Relaxed structures: MnFePt2

In MnFePt2, every Pt atom was replaced by Ni, Pd or Au. Each began in the structure of MnFePt2, and the atoms and the lattice relaxed within its symmetry.

MnFeAu2 (Pmmm), held on the lattice of MnFePt2, spin-polarized, relaxed in PBEsol (VASP):
{"group": "Pmmm", "cell": {"a": 2.725, "b": 3.662, "c": 5.447}, "sites": [["Au", "2t", 0.5, 0.5, 0.2461], ["Fe", "1a", 0, 0, 0], ["Mn", "1c", 0, 0, 0.5]]}
